Monoclinic RuCo2NiSi8 from first principles

The starting structure is that of CoSi2 (Fm-3m), with 1/4 of the Co replaced by Ru and 1/4 of the Co replaced by Ni in one ordered arrangement.

Structure relaxed by PBE in the program VASP. Relaxed separately: the machine-learned potential SevenNet-0.

Computing times, on virtual CPUs of a shared server
Method | k-points | One run
PBE (VASP) | 8×8×5 | not given
TPSS (Quantum ESPRESSO) | 8×8×5 | 28 min on 16 CPUs
SevenNet-0 | n/a | under 1 s on 1 CPU
One run is the wall time to compute the 12-atom cell from scratch, at fixed geometry with those k-points, plus any analysis of its bands, orbitals and charges, which differs between methods.

A machine-learned potential finds that this structure, once disturbed, distorts and gains at least 7 meV per atom. The density of states is a broadened average over interpolated bands, and can be 20% or more from the value at the Fermi level itself. The properties listed below are for a state with no moment on Co or Ni. The k-mesh alone can make changes of about 3% in the density of states, so its trend here is hardly resolved. A review of the runs doubts the density of states, as the average over energy may be far from the value at the Fermi level itself, and can even change the other way.

data_RuCo2NiSi8
_symmetry_space_group_name_H-M 'C2/m'
_symmetry_Int_Tables_number 12
_cell_length_a 12.858
_cell_length_b 3.823
_cell_length_c 6.683
_cell_angle_alpha 90
_cell_angle_beta 99.72
_cell_angle_gamma 90
loop_
_atom_site_label
_atom_site_fract_x
_atom_site_fract_y
_atom_site_fract_z
Si1 0.312 0 0.4377
Si2 0.5718 0 0.2003
Si3 0.1943 0 0.0643
Si4 0.0653 0 0.6803
Co1 0.247 0 0.7438
Ni1 0 0.5 0.5
Ru1 0 0 0

At 0 K, SevenNet-0 finds it unstable, with imaginary vibration at the zone centre (down to 38i cm⁻¹).

Property | PBE | SevenNet-0
Formation energy (eV/atom) | −0.402 | −0.439
Volume per atom (Å³) | 13.49 | 13.56
Bulk modulus (GPa) | n/a | 150
Density of states within 0.4 eV of E_F (states/eV per atom) | 0.37 | n/a

It has no band gap in PBE. The tight-binding model GFN1-xTB disagrees on the volume per atom, giving 14.56 Å³.